Monoclinic InAl4Sb4P from first principles

This crystal was modelled from GaAl4Sb5 (Cm; itself made from AlSb by substitution) by replacing Ga by In, then replacing 20% of the Sb by P in an ordered pattern.

The geometry is from r2SCAN (500 eV cutoff) under symmetry constraints. Values from the hybrid HSE06 and PBEsol follow a separate relaxation.

Computing times, on virtual CPUs of a shared AMD EPYC server
Method | k-points | One run
r2SCAN | 6×6×6 | 3.3 min on 1 CPU
PBEsol | 6×6×6 | 1.9 min on 1 CPU
r2SCAN+SOC | 6×6×6 | 3.7 min on 4 CPUs
HSE06 | 4×4×4 | 2.2 min on 2 CPUs
One run is the wall time to compute the 10-atom cell from scratch, at fixed geometry with those k-points, plus any analysis of its bands, orbitals and charges, which differs between methods. Semilocal runs correct the energies, forces and stresses of HSE06 for a coarse k-mesh, and a single run's time leaves them out.

Spin-orbit coupling is left out of the properties listed below, though the crystal holds Sb. The formation energy's elemental references include orthorhombic P. The HSE06 k-mesh is coarse, which can put its gap about 0.05 eV off.

data_InAl4Sb4P
_symmetry_space_group_name_H-M 'Cm'
_symmetry_Int_Tables_number 8
_cell_length_a 14.272
_cell_length_b 4.318
_cell_length_c 10.586
_cell_angle_alpha 90
_cell_angle_beta 119.58
_cell_angle_gamma 90
loop_
_atom_site_label
_atom_site_fract_x
_atom_site_fract_y
_atom_site_fract_z
Al1 0.9854 0 0.0042
Al2 0.2161 0 0.8262
Al3 0.6014 0 0.4029
Al4 0.794 0 0.1693
In1 0.4031 0 0.595
P1 0.7999 0 0.9465
Sb1 0.0132 0 0.7725
Sb2 0.1956 0 0.5613
Sb3 0.3939 0 0.3238
Sb4 0.5975 0 0.1484

Property | r2SCAN | HSE06 | PBEsol
Band gap (eV) | 0.97 | 1.27 | 0.61
Formation energy (eV/atom) | −0.314 | −0.320 | −0.164
Volume per atom (Å³) | 28.36 | 28.25 | 28.05
Bulk modulus (GPa) | n/a | 58 | 56

In r2SCAN the gap is indirect; the valence edge is mainly Sb p.

At 0 K, r2SCAN finds no imaginary vibration at the zone centre. Its r2SCAN energy of mixing from InAl4Sb5 and InAl4P5 in the Cm structure is +28 meV/atom.